Relaxed structures: Ba2ZrPtO6

In Ba2ZrPtO6, every Zr atom was replaced by Ti or Hf. Each began in the structure of Ba2ZrPtO6, and the atoms and the lattice relaxed within its symmetry.

Ba2ZrPtO6 (Fm-3m), relaxed in PBEsol:
{"group": "Fm-3m", "cell": {"a": 8.156}, "sites": [["Ba", "8c", 0.25, 0.25, 0.25], ["O", "24e", 0, 0, 0.2462], ["Pt", "4a", 0, 0, 0], ["Zr", "4b", 0, 0, 0.5]]}

Ba2TiPtO6 (Fm-3m), relaxed in PBEsol:
{"group": "Fm-3m", "cell": {"a": 7.964}, "sites": [["Ba", "8c", 0.25, 0.25, 0.25], ["O", "24e", 0, 0, 0.2533], ["Pt", "4a", 0, 0, 0], ["Ti", "4b", 0, 0, 0.5]]}

Ba2HfPtO6 (Fm-3m), relaxed in PBEsol:
{"group": "Fm-3m", "cell": {"a": 8.138}, "sites": [["Ba", "8c", 0.25, 0.25, 0.25], ["Hf", "4b", 0, 0, 0.5], ["O", "24e", 0, 0, 0.2471], ["Pt", "4a", 0, 0, 0]]}

Ba2TiPtO6 (Fm-3m), held on the lattice of Ba2ZrPtO6, relaxed in r2SCAN:
{"group": "Fm-3m", "cell": {"a": 8.211}, "sites": [["Ba", "8c", 0.25, 0.25, 0.25], ["O", "24e", 0, 0, 0.2536], ["Pt", "4a", 0, 0, 0], ["Ti", "4b", 0, 0, 0.5]]}

Ba2TiPtO6 (Fm-3m), held on the lattice of Ba2ZrPtO6, relaxed in PBEsol:
{"group": "Fm-3m", "cell": {"a": 8.156}, "sites": [["Ba", "8c", 0.25, 0.25, 0.25], ["O", "24e", 0, 0, 0.2532], ["Pt", "4a", 0, 0, 0], ["Ti", "4b", 0, 0, 0.5]]}
